Relaxed structures: Nb4CN3

One point defect at a time was put into Nb4CN3: N vacancy (site 3 of 3); Nb vacancy (next to 3 C and 3 N); Nb vacancy (next to 1 C and 5 N). The perfect cell has 24 atoms. Its lattice was held, and the atoms relaxed.

Nb4CN3 (Cm), relaxed in PBE (Quantum ESPRESSO):
{"group": "Cm", "cell": {"a": 7.721, "b": 2.986, "c": 7.724, "beta": 96.06}, "sites": [["C", "2a", 0.0846, 0, 0.5844], ["N", "2a", 0.0844, 0.5, 0.0845], ["N", "2a", 0.3318, 0, 0.3292], ["N", "2a", 0.3328, 0.5, 0.8356], ["Nb", "2a", 0.0405, 0, 0.2914], ["Nb", "2a", 0.0435, 0.5, 0.7915], ["Nb", "2a", 0.2907, 0.5, 0.5418], ["Nb", "2a", 0.2918, 0, 0.0417]]}

A neutral N vacancy (site 3 of 3) in Nb4CN3 (Cm), 24-atom cell, relaxed in PBE (Quantum ESPRESSO):
23
Lattice="3.8604 4.4788 0.0253 -3.8604 4.4788 -0.0253 -0.8658 0 7.6753" pbc="T T T"
N -2.71 4.479 1.243
N 1.155 2.983 1.274
N 1.155 5.975 1.274
Nb -0.512 1.486 1.601
Nb -0.51 4.479 1.602
Nb -0.512 7.472 1.601
C -1.004 2.99 3.193
C 2.838 4.479 3.224
C -1.004 5.968 3.193
Nb 1.238 2.959 3.504
Nb -2.641 4.479 3.508
Nb 1.238 5.998 3.504
N 0.715 1.51 5.155
N 0.715 7.447 5.155
Nb -0.954 2.959 5.443
Nb -0.954 5.999 5.443
Nb 2.962 4.479 5.465
N -1.457 1.474 7.011
N -1.447 4.479 7.022
N -1.457 7.483 7.011
Nb -3.084 2.982 7.343
Nb -3.084 5.976 7.343
Nb 0.769 4.479 7.372

A neutral Nb vacancy (next to 3 C and 3 N) in Nb4CN3 (Cm), 24-atom cell, relaxed in PBE (Quantum ESPRESSO):
23
Lattice="3.8604 4.4788 0.0253 -3.8604 4.4788 -0.0253 -0.8658 0 7.6753" pbc="T T T"
N -2.751 4.479 1.116
N 1.136 2.988 1.286
N 1.136 5.969 1.286
Nb -0.511 1.443 1.601
Nb -0.511 7.514 1.601
Nb -0.617 4.479 1.686
C 2.718 4.479 3.132
C -0.927 2.867 3.2
C -0.927 6.091 3.2
Nb 1.249 2.96 3.547
Nb 1.249 5.998 3.547
N 0.702 1.61 5.245
N 0.728 4.479 5.158
N 0.702 7.348 5.245
Nb -0.946 2.978 5.404
Nb 3.031 4.479 5.395
Nb -0.946 5.98 5.404
N -1.425 1.488 7.004
N -1.448 4.479 7.038
N -1.425 7.47 7.004
Nb -3.086 2.968 7.338
Nb -3.086 5.989 7.338
Nb 0.768 4.479 7.363

A neutral Nb vacancy (next to 1 C and 5 N) in Nb4CN3 (Cm), 24-atom cell, relaxed in PBE (Quantum ESPRESSO):
23
Lattice="3.8604 4.4788 0.0253 -3.8604 4.4788 -0.0253 -0.8658 0 7.6753" pbc="T T T"
N 1.171 2.992 1.245
N 1.171 5.966 1.245
N -2.719 4.479 1.251
Nb -0.512 1.515 1.6
Nb -0.527 4.479 1.595
Nb -0.512 7.442 1.6
C 2.782 4.479 3.076
C -1.043 2.997 3.203
C -1.043 5.961 3.203
Nb 1.217 3.038 3.527
Nb 1.217 5.92 3.527
Nb -2.732 4.479 3.61
N 0.577 4.479 5.113
N 0.825 1.645 5.17
N 0.825 7.312 5.17
Nb -0.904 2.965 5.449
Nb -0.904 5.992 5.449
N -1.443 4.479 7.008
N -1.448 1.593 7.112
N -1.448 7.364 7.112
Nb -3.094 2.967 7.313
Nb 0.876 4.479 7.288
Nb -3.094 5.991 7.313
